Ga2Al3As4N (R3m)

Ga2Al3As4N was derived from Ga2Al3As4Sb (R3m; itself made from AlAs by substitution) by replacing Sb by N.

We optimised the atoms and lattice with plane-wave r2SCAN, keeping the symmetry. We then ran the hybrid HISS on the result. For comparison we relaxed it with PBEsol and the machine-learned potential PET-OMat-S.

Computing times, on virtual CPUs of a shared Intel Xeon server
Method | k-points | One run
r2SCAN | 8×8×8 | 2.6 min on 2 CPUs
PBEsol | 8×8×8 | 3 min on 1 CPU
HISS | 4×4×4 | 1.9 min on 2 CPUs
PET-OMat-S | n/a | 1 s on 1 CPU
One run is the wall time to compute the 10-atom cell from scratch, at fixed geometry with those k-points, plus any analysis of its bands, orbitals and charges, which differs between methods.

A machine-learned potential finds that this structure, once disturbed, distorts and gains at least 94 meV per atom. HISS is a doubly range-separated hybrid on PBE, with exact exchange only at middle range.

Property | r2SCAN | HISS | PBEsol | PET-OMat-S
Band gap (eV) | 0.00 | 0.50 | 0.00 | n/a
Formation energy (eV/atom) | −0.477 | n/a | −0.334 | −0.353
Volume per atom (Å³) | 20.15 | n/a | 20.09 | 20.82
Highest TO phonon at Γ (cm⁻¹) | n/a | n/a | 677 | 673

It has no band gap in r2SCAN.

At 0 K, PBEsol finds it unstable against strain.

{"space_group": "R3m (No. 160, hexagonal axes)", "abc_angstrom": [3.849, 3.849, 47.108], "angles": [90, 90, 120], "sites": [["Al", "3a", 0, 0, 0.0079], ["Al", "3a", 0, 0, 0.3911], ["Al", "3a", 0, 0, 0.604], ["Ga", "3a", 0, 0, 0.7958], ["Ga", "3a", 0, 0, 0.1997], ["As", "3a", 0, 0, 0.7441], ["As", "3a", 0, 0, 0.148], ["As", "3a", 0, 0, 0.552], ["As", "3a", 0, 0, 0.9563], ["N", "3a", 0, 0, 0.3512]]}

Ga has 4 As at 2.39 to 2.44 Å.